Computed properties of Ti6NbV2Zn3 (Cmmm)

This crystal was derived from Ti2VZn (P4/mmm) by replacing 33.3% of the V by Nb in an ordered pattern.

How was it computed?
PBEsol: plane-wave DFT (our DFT code), gave the structure
HSE06: hybrid DFT (our DFT code), relaxed for itself
SevenNet-l3i5: machine-learned potential, relaxed for itself

Computing times, on virtual CPUs of a shared AMD EPYC server
Method | k-points | One run
PBEsol (our DFT code) | 7×5×7 | 58 s on 1 CPU
r2SCAN (our DFT code) | 7×5×7 | 65 s on 1 CPU
HSE06 (our DFT code) | 7×5×7 | 72 s on 8 CPUs
SevenNet-l3i5 | n/a | under 1 s on 1 CPU
One run is the wall time to compute the 12-atom cell from scratch, at fixed geometry with those k-points, plus any analysis of its bands, orbitals and charges, which differs between methods.

HSE06 tends to make a metal's bands too wide and its moments too large, so a GGA is often nearer to measurement. The density of states is a broadened average over interpolated bands, and can be 20% or more from the value at the Fermi level itself.

Where are the atoms?
The crystal is orthorhombic (Cmmm). Its primitive cell in POSCAR format:
Ti6NbV2Zn3
1.0
-3.1661 -3.1661 0
0 0 -6.0704
6.337 -3.171 0
Ti Nb V Zn
6 1 2 3
Direct
0 0.7583 0
0.3297 0.7588 0.6595
0.6703 0.7588 0.3405
0 0.2417 0
0.3297 0.2412 0.6595
0.6703 0.2412 0.3405
0.5 0 0
0.8315 0 0.663
0.1685 0 0.337
0.5 0.5 0
0.8357 0.5 0.6714
0.1643 0.5 0.3286

What does the calculation predict?
Property | PBEsol | HSE06 | SevenNet-l3i5
Formation energy (eV/atom) | −0.089 | −0.050 | −0.157
Volume per atom (Å³) | 15.23 | 15.85 | 15.84
Bulk modulus (GPa) | n/a | n/a | 125
Density of states within 0.4 eV of E_F (states/eV per atom) | 1.32 | 0.92 | n/a

It has no band gap in PBEsol, and the states at the Fermi level are mainly Ti d and V d. It has none in HSE06 either.

What is known of its stability?
At 0 K, PBEsol finds almost no stiffness against one strain, though PBEsol in the program VASP finds no imaginary vibration at the zone centre. Its PBEsol energy of mixing from Ti2VZn and Ti2NbZn in the P4/mmm structure is +9 meV/atom.